Relaxed structures: BaSrZr2O6

Biaxial strain was applied to BaSrZr2O6 in the (010) plane. Positive strain is tensile. Indices refer to the conventional cell of the ordered crystal (Imm2). The atoms and the rest of the lattice relaxed, so that the only stress is the imposed one.

BaSrZr2O6 (Imm2), -1% biaxial strain in the (010) plane, relaxed in PBEsol (Quantum ESPRESSO):
{"group": "Imm2", "cell": {"a": 5.802, "b": 8.289, "c": 5.816}, "sites": [["Ba", "2b", 0, 0.5, 0.9982], ["O", "2a", 0, 0, 0.5763], ["O", "2b", 0, 0.5, 0.4502], ["O", "8e", 0.2407, 0.215, 0.2398], ["Sr", "2a", 0, 0, 0.0129], ["Zr", "4d", 0, 0.2497, 0.5016]]}

BaSrZr2O6 (Imm2), -2% biaxial strain in the (010) plane, relaxed in PBEsol (Quantum ESPRESSO):
{"group": "Imm2", "cell": {"a": 5.743, "b": 8.343, "c": 5.757}, "sites": [["Ba", "2b", 0, 0.5, 0.9974], ["O", "2a", 0, 0, 0.5763], ["O", "2b", 0, 0.5, 0.4506], ["O", "8e", 0.2401, 0.2139, 0.2393], ["Sr", "2a", 0, 0, 0.0141], ["Zr", "4d", 0, 0.2498, 0.5022]]}

BaSrZr2O6 (Imm2), -3% biaxial strain in the (010) plane, relaxed in PBEsol (Quantum ESPRESSO):
{"group": "Imm2", "cell": {"a": 5.684, "b": 8.402, "c": 5.698}, "sites": [["Ba", "2b", 0, 0.5, 0.9965], ["O", "2a", 0, 0, 0.5764], ["O", "2b", 0, 0.5, 0.4509], ["O", "8e", 0.2394, 0.2125, 0.2388], ["Sr", "2a", 0, 0, 0.0155], ["Zr", "4d", 0, 0.2499, 0.5027]]}

BaSrZr2O6 (Imm2), -3% biaxial strain in the (010) plane, other dimensions held, relaxed in PBEsol (Quantum ESPRESSO):
{"group": "Imm2", "cell": {"a": 5.684, "b": 8.24, "c": 5.698}, "sites": [["Ba", "2b", 0, 0.5, 0.9974], ["O", "2a", 0, 0, 0.5806], ["O", "2b", 0, 0.5, 0.4483], ["O", "8e", 0.2392, 0.2118, 0.2387], ["Sr", "2a", 0, 0, 0.0138], ["Zr", "4d", 0, 0.2496, 0.5024]]}
